Crystal record: Cd4S3O (Pm-3m)

This crystal was derived from CdO (Fm-3m) by replacing 75% of the O by S in an ordered pattern.

Method
Structure relaxed by PBEsol in our DFT code. Relaxed separately: the machine-learned potential MACE-MPA-0, r2SCAN (our DFT code) and RPBE (VASP).

Computing times, on virtual CPUs of a shared Intel Xeon (Granite Rapids) server
Method | k-points | One run
PBEsol (our DFT code) | 8×8×8 | 42 s on 1 CPU
RPBE (VASP) | 8×8×8 | not given
r2SCAN (our DFT code) | 8×8×8 | 37 s on 1 CPU
MACE-MPA-0 | n/a | under 1 s on 1 CPU
One run is the wall time to compute the 8-atom cell from scratch, at fixed geometry with those k-points, plus any analysis of its bands, orbitals and charges, which differs between methods.

A machine-learned potential finds that this structure, once disturbed, distorts and gains at least 156 meV per atom. The density of states is a broadened average over interpolated bands, and can be 20% or more from the value at the Fermi level itself. The orbitals' densities at the program's own Fermi level add up to more than the PBEsol density of states. Two such values in three are over 10% too low, and some by half. The formation energy's elemental references include the S8 molecule.

Structure
Cubic, Pm-3m (No. 221), with a = 5.250 Å
S 3c (0, 1/2, 1/2)
O 1a (0, 0, 0)
Cd 3d (0, 0, 1/2), 1b (1/2, 1/2, 1/2)

Properties
Property | PBEsol | MACE-MPA-0 | r2SCAN | RPBE
Band gap (eV) | 0.00 | n/a | 0.19 | 0.00
Formation energy (eV/atom) | −0.568 | −0.544 | n/a | −0.446
Volume per atom (Å³) | 18.09 | 19.00 | 18.59 | 19.92
Bulk modulus (GPa) | 92 | 83 | 91 | n/a
Density of states within 0.4 eV of E_F (states/eV per atom) | 0.07 | n/a | n/a | 0.06
Shear modulus (GPa) | 39 | 32 | 41 | n/a
Debye temperature from elasticity (K) | 313 | 284 | 320 | n/a

It has no band gap in PBEsol, and the states at the Fermi level are mainly Cd s and S p. Local-orbital LDA in the program SIESTA disagrees on the formation energy, giving −0.770 eV/atom.

Stability
At 0 K, PBEsol finds it unstable, with imaginary vibration at the zone centre (down to 133i cm⁻¹).